Computed properties of VPd5Zn (P4/mmm)

This crystal was modelled from NbPd5Zn (P4/mmm) by replacing Nb by V.

Method
We optimised the atoms and lattice with plane-wave r2SCAN in our DFT code, keeping the symmetry. For comparison we relaxed it with the hybrid HSE06 (our DFT code), PBEsol (our DFT code) and the machine-learned potential PET-OMat-S.

Computing times, on virtual CPUs of a shared AMD EPYC server
Method | k-points | One run
r2SCAN (our DFT code) | 9×9×5 | 51 s on 1 CPU
PBEsol (our DFT code) | 9×9×5 | 27 s on 1 CPU
TPSS (VASP) | 9×9×5 | not given
HSE06 (our DFT code) | 7×7×4 | 33 s on 4 CPUs
PET-OMat-S | n/a | under 1 s on 1 CPU
One run is the wall time to compute the 7-atom cell from scratch, at fixed geometry with those k-points, plus any analysis of its bands, orbitals and charges, which differs between methods.

HSE06 tends to make a metal's bands too wide and its moments too large, so a GGA is often nearer to measurement. The density of states is a broadened average over interpolated bands, and can be 20% or more from the value at the Fermi level itself.

Properties
Formation energy (eV/atom): r2SCAN gives −0.270, HSE06 gives −0.344, PBEsol gives −0.254, PET-OMat-S gives −0.256
Volume per atom (Å³): r2SCAN gives 15.13, HSE06 gives 15.13, PBEsol gives 14.85, PET-OMat-S gives 15.64
Bulk modulus (GPa): HSE06 gives 157, PBEsol gives 172, PET-OMat-S gives 135
Density of states at E_F (states/eV per atom): r2SCAN gives 0.36, HSE06 gives 0.21, PBEsol gives 0.45
Shear modulus (GPa): HSE06 gives 72, PBEsol gives 72, PET-OMat-S gives 58
Debye temperature from elasticity (K): HSE06 gives 358, PBEsol gives 358, PET-OMat-S gives 323
Highest phonon at Γ (cm⁻¹): HSE06 gives 253, PBEsol gives 258, PET-OMat-S gives 235

It has no band gap in r2SCAN, and the states at the Fermi level are mainly Pd d and V d. It has none in HSE06 either.

Stability
At 0 K, PBEsol in the program GPAW finds no imaginary vibration at the zone centre, though PET-OMat-S finds it unstable, with imaginary vibration in a supercell of 56 atoms (down to 49i cm⁻¹).

Structure
The crystal is tetragonal (P4/mmm). Its primitive cell in POSCAR format:
VPd5Zn
1.0
3.9294 0 0
0 3.9294 0
0 0 6.8576
Zn V Pd
1 1 5
Direct
0.5 0.5 0.5
0 0 0
0.5 0.5 0
0 0.5 0.2672
0 0.5 0.7328
0.5 0 0.2672
0.5 0 0.7328